Crystal record: CdMg2ZnO4 (Amm2)

CdMg2ZnO4 was derived from CdZn3O4 (Amm2; itself made from ZnO by substitution) by replacing 66.7% of the Zn by Mg in an ordered pattern.

How was it computed?
We optimised the atoms and lattice with plane-wave PBEsol in VASP, keeping the symmetry. We then ran r2SCAN (Quantum ESPRESSO) on the result. For comparison we relaxed it with the machine-learned potential MACE-MPA-0.

Computing times, on virtual CPUs of a shared server
Method | k-points | One run
PBEsol (VASP) | 7×4×4 | not given
r2SCAN (Quantum ESPRESSO) | 7×4×4 | 6.9 min on 2 CPUs
MACE-MPA-0 | n/a | under 1 s on 1 CPU
One run is the wall time to compute the 8-atom cell from scratch, at fixed geometry with those k-points, plus any analysis of its bands, orbitals and charges, which differs between methods.

Where are the atoms?
The crystal is orthorhombic (Amm2). Its primitive cell in extended XYZ format, in Å:
8
Lattice="3.3305 0 0 0 3.9436 4.1054 0 -3.9436 4.1054" pbc="T T T"
O 1.665 2.446 4.242
O 1.665 -2.446 4.242
O 0 0 5.399
O 0 0 2.598
Zn 1.665 0 1.507
Mg 0 1.424 4.065
Mg 0 -1.424 4.065
Cd 1.665 0 6.722

Mg has 4 O at 1.95 to 2.04 Å; Zn has 4 O at 1.99 to 2.03 Å; Cd has 4 O at 2.13 to 2.21 Å.

What does the calculation predict?
Property | Method and value
Band gap (eV) | PBEsol gives 1.45, r2SCAN gives 1.94
Formation energy (eV/atom) | PBEsol gives −1.932, MACE-MPA-0 gives −2.017
Volume per atom (Å³) | PBEsol gives 13.48, MACE-MPA-0 gives 14.01
Mean static permittivity | PBEsol gives 7.5
Bulk modulus (GPa) | PBEsol gives 112, MACE-MPA-0 gives 94
Harmonic-mean electron mass (m_e) | PBEsol gives 0.253
Mean electronic permittivity | PBEsol gives 3.91
Shear modulus (GPa) | PBEsol gives 28, MACE-MPA-0 gives 28

In PBEsol the gap is nearly direct; the valence edge is mainly O p.

What is known of its stability?
At 0 K, PBEsol finds no imaginary vibration at the zone centre.